Relaxed structures: In3PAsSb

In In3PAsSb, one As atom in 4 (site 1 of 2) was replaced by Si, S or Te. All runs used one cell of 24 atoms, in which the atoms and the lattice relaxed.

In3PAsSb (Pm), relaxed in TM (VASP):
{"group": "Pm", "cell": {"a": 7.553, "b": 4.348, "c": 10.646, "beta": 90.06}, "sites": [["As", "1b", 0.164, 0.5, 0.3202], ["As", "1b", 0.8378, 0.5, 0.6661], ["In", "1a", 0.3091, 0, 0.9259], ["In", "1a", 0.6819, 0, 0.581], ["In", "1a", 0.9923, 0, 0.2427], ["In", "1b", 0.1526, 0.5, 0.5658], ["In", "1b", 0.5123, 0.5, 0.2712], ["In", "1b", 0.8487, 0.5, 0.9136], ["P", "1a", 0.6758, 0, 0.3405], ["P", "1a", 0.9894, 0, 0.0002], ["Sb", "1a", 0.332, 0, 0.6636], ["Sb", "1b", 0.504, 0.5, 0.0092]]}

In3PAsSb (Pm), relaxed in LDA (CP2K):
{"group": "Pm", "cell": {"a": 7.506, "b": 4.321, "c": 10.576, "beta": 90.03}, "sites": [["As", "1b", 0.1625, 0.5, 0.3221], ["As", "1b", 0.8368, 0.5, 0.6662], ["In", "1a", 0.3118, 0, 0.9253], ["In", "1a", 0.6817, 0, 0.5798], ["In", "1a", 0.9917, 0, 0.2429], ["In", "1b", 0.1527, 0.5, 0.5681], ["In", "1b", 0.5098, 0.5, 0.2701], ["In", "1b", 0.8496, 0.5, 0.9143], ["P", "1a", 0.674, 0, 0.3392], ["P", "1a", 0.992, 0, 0], ["Sb", "1a", 0.3326, 0, 0.6634], ["Sb", "1b", 0.5046, 0.5, 0.0088]]}

Si substituting for As (site 1 of 2) in In3PAsSb (Pm), 1 in 4, relaxed in r2SCAN (VASP):
24
Lattice="0 8.6309 0 -7.6113 -4.3154 0.017 -0.024 4.3154 10.7655" pbc="T T T"
In -5.269 -0.011 0.833
In -5.269 4.326 0.833
In -1.142 2.158 0.929
In -1.126 6.473 0.997
Sb -5.06 0.038 3.634
As -1.272 2.158 3.589
Sb -5.06 4.277 3.634
Si -1.257 6.473 3.563
In -2.375 4.377 4.535
In -2.375 8.569 4.535
In -6.487 6.473 4.649
In -6.583 2.158 4.698
P -2.494 4.308 7.111
P -2.494 8.638 7.111
As -6.372 2.158 7.305
As -6.386 6.473 7.28
In -3.747 2.158 7.882
In -3.749 6.473 7.864
In -0.086 4.319 8.151
In -0.086 8.627 8.151
Sb -3.766 2.158 10.68
P -0.088 4.311 10.743
Sb -3.795 6.473 10.67
P -0.088 8.635 10.743

Si substituting for As (site 1 of 2) in In3PAsSb (Pm), 1 in 4, relaxed in PBEsol (VASP):
24
Lattice="0 8.5931 0 -7.5836 -4.2965 0.018 -0.0254 4.2965 10.7096" pbc="T T T"
In -5.255 -0.011 0.829
In -5.255 4.307 0.829
In -1.14 2.148 0.923
In -1.12 6.445 0.987
Si -1.256 6.445 3.543
Sb -5.038 0.044 3.617
As -1.268 2.148 3.571
Sb -5.038 4.252 3.617
In -2.366 4.358 4.514
In -2.366 8.532 4.514
In -6.458 6.445 4.621
In -6.562 2.148 4.675
P -2.486 4.289 7.077
P -2.486 8.6 7.077
As -6.36 6.445 7.245
As -6.345 2.148 7.276
In -3.73 2.148 7.84
In -3.734 6.445 7.82
In -0.088 4.299 8.105
In -0.088 8.59 8.105
Sb -3.753 2.148 10.629
Sb -3.785 6.445 10.616
P -0.095 4.291 10.687
P -0.095 8.598 10.687

Si substituting for As (site 1 of 2) in In3PAsSb (Pm), 1 in 4, relaxed in TM (VASP):
24
Lattice="0 8.5644 0 -7.5693 -4.2822 0.02 -0.0283 4.2822 10.7134" pbc="T T T"
In -5.259 -0.016 0.829
In -5.259 4.298 0.829
In -1.15 2.141 0.937
In -1.106 6.423 0.986
Si -1.262 6.423 3.531
Sb -5.037 0.052 3.617
As -1.259 2.141 3.575
Sb -5.037 4.23 3.617
In -2.365 4.342 4.507
In -2.365 8.505 4.507
In -6.443 6.423 4.64
In -6.573 2.141 4.695
P -2.472 4.274 7.071
P -2.472 8.572 7.071
As -6.324 2.141 7.289
As -6.34 6.423 7.262
In -3.712 2.141 7.848
In -3.713 6.423 7.824
In -0.085 4.287 8.109
In -0.085 8.56 8.109
Sb -3.786 6.423 10.619
Sb -3.741 10.705 10.634
P -0.109 4.284 10.683
P -0.109 8.562 10.683

Si substituting for As (site 1 of 2) in In3PAsSb (Pm), 1 in 4, relaxed in LDA (CP2K):
24
Lattice="0 8.5369 0 -7.5181 -4.2685 0.0168 -0.0238 4.2685 10.6279" pbc="T T T"
In -5.201 -0.01 0.826
In -5.201 4.278 0.826
In -1.131 2.134 0.914
In -1.114 6.403 0.976
As -1.261 2.134 3.543
Si -1.247 6.403 3.514
Sb -4.998 0.04 3.591
Sb -4.998 4.229 3.591
In -2.35 4.329 4.479
In -2.35 8.476 4.479
In -6.5 2.134 4.632
In -6.401 6.403 4.583
P -2.464 4.262 7.024
P -2.464 8.544 7.024
As -6.291 2.134 7.215
As -6.306 6.403 7.188
In -3.698 2.134 7.783
In -3.703 6.403 7.764
In -0.083 4.272 8.044
In -0.083 8.534 8.044
Sb -3.721 2.134 10.546
Sb -3.75 6.403 10.535
P -0.089 4.263 10.607
P -0.089 8.543 10.607

S substituting for As (site 1 of 2) in In3PAsSb (Pm), 1 in 4, relaxed in r2SCAN (VASP):
24
Lattice="0 8.8113 0 -7.5833 -4.4056 -0.0039 0.0055 4.4056 10.6964" pbc="T T T"
P -0.059 -0.005 0.022
P -0.059 4.41 0.022
In -5.208 0.004 0.773
In -5.208 4.401 0.773
In -1.126 2.203 0.899
In -1.145 6.608 0.899
Sb -5.078 -0.017 3.587
As -1.214 2.203 3.56
Sb -5.078 4.422 3.587
S -1.238 6.608 3.591
In -2.413 4.374 4.503
In -2.413 8.843 4.503
In -6.404 2.203 4.633
In -6.42 6.608 4.657
P -2.462 4.416 7.068
P -2.462 8.8 7.068
As -6.372 2.203 7.259
As -6.357 6.608 7.277
In -3.71 2.203 7.758
In -3.713 6.608 7.788
In -0.061 4.402 8.109
In -0.061 8.815 8.109
Sb -3.764 2.203 10.584
Sb -3.748 6.608 10.594

S substituting for As (site 1 of 2) in In3PAsSb (Pm), 1 in 4, relaxed in PBEsol (VASP):
24
Lattice="0 8.7626 0 -7.5497 -4.3813 -0.0053 0.0075 4.3813 10.6437" pbc="T T T"
P -0.067 -0.008 0.023
P -0.067 4.389 0.023
In -5.191 0.005 0.764
In -5.191 4.377 0.764
In -1.121 2.191 0.897
In -1.151 6.572 0.903
As -1.201 2.191 3.543
Sb -5.052 -0.016 3.564
Sb -5.052 4.398 3.564
S -1.229 6.572 3.571
In -2.398 4.355 4.476
In -2.398 8.789 4.476
In -6.376 2.191 4.611
In -6.384 6.572 4.64
P -2.448 4.393 7.031
P -2.448 8.751 7.031
As -6.34 2.191 7.23
As -6.322 6.572 7.251
In -3.688 2.191 7.707
In -3.689 6.572 7.749
In -0.063 4.376 8.072
In -0.063 8.768 8.072
Sb -3.749 2.191 10.521
Sb -3.727 6.572 10.542

S substituting for As (site 1 of 2) in In3PAsSb (Pm), 1 in 4, relaxed in TM (VASP):
24
Lattice="0 8.7822 0 -7.5239 -4.3911 -0.01 0.0141 4.3911 10.6083" pbc="T T T"
P -0.08 -0.012 0.028
P -0.08 4.403 0.028
In -5.175 0.011 0.747
In -5.175 4.38 0.747
In -1.096 2.196 0.891
In -1.149 6.587 0.9
Sb -5.042 -0.026 3.548
As -1.183 2.196 3.529
Sb -5.042 4.417 3.548
S -1.228 6.587 3.564
In -2.388 4.353 4.438
In -2.388 8.82 4.438
In -6.338 2.196 4.598
In -6.359 6.587 4.663
P -2.435 4.403 6.991
P -2.435 8.771 6.991
As -6.316 2.196 7.215
As -6.298 6.587 7.263
In -3.661 2.196 7.669
In -3.662 6.587 7.71
In -0.062 4.39 8.049
In -0.062 8.783 8.049
Sb -3.737 2.196 10.481
Sb -3.693 6.587 10.507

S substituting for As (site 1 of 2) in In3PAsSb (Pm), 1 in 4, relaxed in LDA (CP2K):
24
Lattice="0 8.6972 0 -7.4878 -4.3486 -0.0062 0.0088 4.3486 10.5606" pbc="T T T"
P -0.064 -0.008 0.024
P -0.064 4.356 0.024
In -5.14 0.004 0.761
In -5.14 4.345 0.761
In -1.115 2.174 0.89
In -1.142 6.523 0.9
Sb -5.011 -0.018 3.537
As -1.195 2.174 3.515
Sb -5.011 4.366 3.537
S -1.221 6.523 3.541
In -2.381 4.326 4.439
In -2.381 8.72 4.439
In -6.321 2.174 4.569
In -6.332 6.523 4.599
P -2.428 4.361 6.977
P -2.428 8.685 6.977
As -6.287 2.174 7.171
As -6.271 6.523 7.191
In -3.658 2.174 7.649
In -3.661 6.523 7.69
In -0.059 4.343 8.009
In -0.059 8.703 8.009
Sb -3.715 2.174 10.439
Sb -3.696 6.523 10.458

Te substituting for As (site 1 of 2) in In3PAsSb (Pm), 1 in 4, relaxed in r2SCAN (VASP):
24
Lattice="0 8.8642 0 -7.6554 -4.4321 -0.0046 0.0066 4.4321 10.8328" pbc="T T T"
In -1.128 6.648 0.644
In -5.255 0.036 0.784
In -5.255 4.396 0.784
In -1.141 2.216 0.9
Sb -5.128 -0.035 3.622
As -1.214 2.216 3.598
Sb -5.128 4.468 3.622
Te -1.27 6.648 3.587
In -6.308 2.216 4.748
In -2.526 4.252 4.661
In -6.49 6.648 4.733
In -2.526 9.044 4.661
P -2.503 4.425 7.216
P -2.503 8.872 7.216
As -6.413 2.216 7.363
As -6.407 6.648 7.355
In -3.764 2.216 7.946
In -3.76 6.648 7.897
In -0.049 4.426 8.184
In -0.049 8.871 8.184
Sb -3.768 6.648 10.719
Sb -3.836 2.216 10.754
P -0.023 4.462 10.801
P -0.023 8.834 10.801

Te substituting for As (site 1 of 2) in In3PAsSb (Pm), 1 in 4, relaxed in PBEsol (VASP):
24
Lattice="0 8.8178 0 -7.6196 -4.4089 -0.0057 0.0081 4.4089 10.7735" pbc="T T T"
In -1.126 6.613 0.649
In -5.235 0.037 0.775
In -5.235 4.372 0.775
In -1.137 2.204 0.894
Sb -5.102 -0.037 3.597
As -1.201 2.204 3.574
Sb -5.102 4.446 3.597
Te -1.262 6.613 3.567
In -2.511 4.233 4.631
In -2.511 8.994 4.631
In -6.278 2.204 4.721
In -6.455 6.613 4.712
P -2.49 4.402 7.177
P -2.49 8.825 7.177
As -6.38 2.204 7.33
As -6.374 6.613 7.325
In -3.737 6.613 7.848
In -3.742 2.204 7.898
In -0.052 4.404 8.142
In -0.052 8.823 8.142
Sb -3.818 2.204 10.695
P -0.027 4.439 10.743
Sb -3.747 6.613 10.657
P -0.027 8.787 10.743

Te substituting for As (site 1 of 2) in In3PAsSb (Pm), 1 in 4, relaxed in TM (VASP):
24
Lattice="0 8.8115 0 -7.6019 -4.4057 -0.0122 0.0172 4.4057 10.7565" pbc="T T T"
In -1.117 6.609 0.626
In -5.216 0.043 0.769
In -5.216 4.362 0.769
In -1.113 2.203 0.895
Te -1.253 6.609 3.549
Sb -5.099 -0.046 3.589
As -1.19 2.203 3.565
Sb -5.099 4.452 3.589
In -2.511 4.222 4.61
In -2.511 8.996 4.61
In -6.252 2.203 4.722
In -6.448 6.609 4.737
P -2.478 4.396 7.153
P -2.478 8.822 7.153
As -6.369 2.203 7.325
As -6.354 6.609 7.342
In -3.714 6.609 7.814
In -3.732 2.203 7.869
In -0.055 4.401 8.137
In -0.055 8.816 8.137
Sb -3.709 6.609 10.627
Sb -3.798 2.203 10.667
P -0.015 4.437 10.729
P -0.015 8.78 10.729

Te substituting for As (site 1 of 2) in In3PAsSb (Pm), 1 in 4, relaxed in LDA (CP2K):
24
Lattice="0 8.7508 0 -7.5595 -4.3754 -0.0062 0.0087 4.3754 10.6885" pbc="T T T"
In -1.12 6.563 0.645
In -5.186 0.035 0.772
In -5.186 4.34 0.772
In -1.131 2.188 0.885
As -1.194 2.188 3.545
Te -1.253 6.563 3.538
Sb -5.062 -0.038 3.569
Sb -5.062 4.413 3.569
In -2.494 4.203 4.592
In -2.494 8.924 4.592
In -6.227 2.188 4.677
In -6.403 6.563 4.671
P -2.472 4.368 7.123
P -2.472 8.758 7.123
As -6.33 2.188 7.268
As -6.324 6.563 7.266
In -3.716 2.188 7.836
In -3.709 6.563 7.79
In -0.05 4.371 8.077
In -0.05 8.756 8.077
Sb -3.786 2.188 10.607
Sb -3.718 6.563 10.573
P -0.023 4.406 10.66
P -0.023 8.72 10.66
